Crystal record: Mn5FeSn2 (Amm2)

The starting structure is that of Mn3Sn (P6_3/mmc), with 1/6 of the Mn replaced by Fe in one ordered arrangement.

Method
We optimised the atoms and lattice with plane-wave PBE in our DFT code, keeping the symmetry. We then ran r2SCAN (our DFT code) on the result. For comparison we relaxed it with the machine-learned potential PET-OMat-S.

Computing times, on virtual CPUs of a shared Intel Xeon (Granite Rapids) server
Method | k-points | One run
PBE (our DFT code) | 8×8×8 | 1.9 min on 8 CPUs
r2SCAN (our DFT code) | 8×8×8 | 2.5 min on 6 CPUs
PET-OMat-S | n/a | under 1 s on 1 CPU
One run is the wall time to compute the 8-atom cell from scratch, at fixed geometry with those k-points, plus any analysis of its bands, orbitals and charges, which differs between methods.

The density of states is a broadened average over interpolated bands, and can be 20% or more from the value at the Fermi level itself. The formation energy's elemental references include antiferromagnetic fcc Mn. Bulk Mn5FeSn2 was computed with parallel spins. At its relaxed geometry under PBE, the lower of two antiparallel starts ends about 15 meV per magnetic atom higher, and no other order was tried.

Properties
Property | Method and value
Formation energy (eV/atom) | PBE gives 0.109, PET-OMat-S gives 0.084
Spin moment per atom (μB) | PBE gives 1.31, r2SCAN gives 2.19
Volume per atom (Å³) | PBE gives 13.80, PET-OMat-S gives 13.94
Bulk modulus (GPa) | PET-OMat-S gives 113
Density of states at E_F (states/eV per atom) | PBE gives 0.84, r2SCAN gives 0.82

It has no band gap in PBE, and the states at the Fermi level are mainly Mn d. Local-orbital LDA in the program CP2K disagrees on the density of states at E_F, giving 1.10 states/eV per atom.

Stability
At 0 K, PET-OMat-S finds no imaginary vibration in a supercell of 64 atoms. In PBE it is unstable against its elements.

Structure
The crystal is orthorhombic (Amm2). Its primitive cell in extended XYZ format, in Å:
8
Lattice="0 -4.3011 0 -4.7079 0 2.726 -4.7079 0 -2.726" pbc="T T T"
Mn -1.437 0 0
Mn -4.002 0 -1.498
Mn -4.002 0 1.498
Mn -5.405 -2.151 1.498
Mn -5.405 -2.151 -1.498
Fe -8.002 -2.151 0
Sn -3.134 -2.151 0
Sn -6.276 0 0